Computed properties of Cr3Pd2 (I4/mmm)

The starting structure is a calculated one from the Open Quantum Materials Database.

The geometry is from r2SCAN (our DFT code, 500 eV cutoff) under symmetry constraints. Single-point runs followed with the hybrid HSE06 (our DFT code). Values from PBEsol (our DFT code) and the machine-learned potential MACE-MPA-0 follow a separate relaxation.

Computing times, on virtual CPUs of a shared AMD EPYC server
Method | k-points | One run
r2SCAN (our DFT code) | 13×13×13 | 71 s on 1 CPU
r2SCAN (VASP) | 13×13×13 | not given
PBEsol (our DFT code) | 13×13×13 | 48 s on 1 CPU
r2SCAN+SOC (VASP) | 13×13×13 | not given
MS-B86bl (VASP) | 13×13×13 | not given
r2SCAN (our DFT code, second run) | 13×13×13 | 48 s on 1 CPU
HSE06 (our DFT code) | 12×12×12 | 55 s on 12 CPUs
MACE-MPA-0 | n/a | under 1 s on 1 CPU
One run is the wall time to compute the 5-atom cell from scratch, at fixed geometry with those k-points, plus any analysis of its bands, orbitals and charges, which differs between methods.

The properties listed below are for a state with no moment on Cr. HSE06 tends to make a metal's bands too wide and its moments too large, so a GGA is often nearer to measurement. The density of states is a broadened average over interpolated bands, and can be 20% or more from the value at the Fermi level itself.

The crystal is tetragonal (I4/mmm). Its primitive cell in POSCAR format:
Cr3Pd2
1.0
0 -2.7748 0
-2.7748 0 0
1.3874 -1.3874 -8.35
Cr Pd
3 2
Direct
0 0 0
0.4168 0.5832 0.1665
0.5832 0.4168 0.8335
0.1882 0.8118 0.6236
0.8118 0.1882 0.3764

Property | r2SCAN | HSE06 | PBEsol | MACE-MPA-0
Formation energy (eV/atom) | 0.256 | n/a | 0.070 | 0.095
Volume per atom (Å³) | 12.86 | n/a | 12.63 | 13.72
Bulk modulus (GPa) | n/a | n/a | 235 | 138
Density of states at E_F (states/eV per atom) | 0.92 | 0.67 | 0.92 | n/a
Shear modulus (GPa) | n/a | n/a | 83 | 47
Debye temperature from elasticity (K) | n/a | n/a | 421 | 322
Highest phonon at Γ (cm⁻¹) | n/a | n/a | 325 | 204

It has no band gap in r2SCAN, and the states at the Fermi level are mainly Cr d. It has none in HSE06 either.

At 0 K, PBEsol finds no imaginary vibration at the zone centre. In r2SCAN it is unstable against its elements.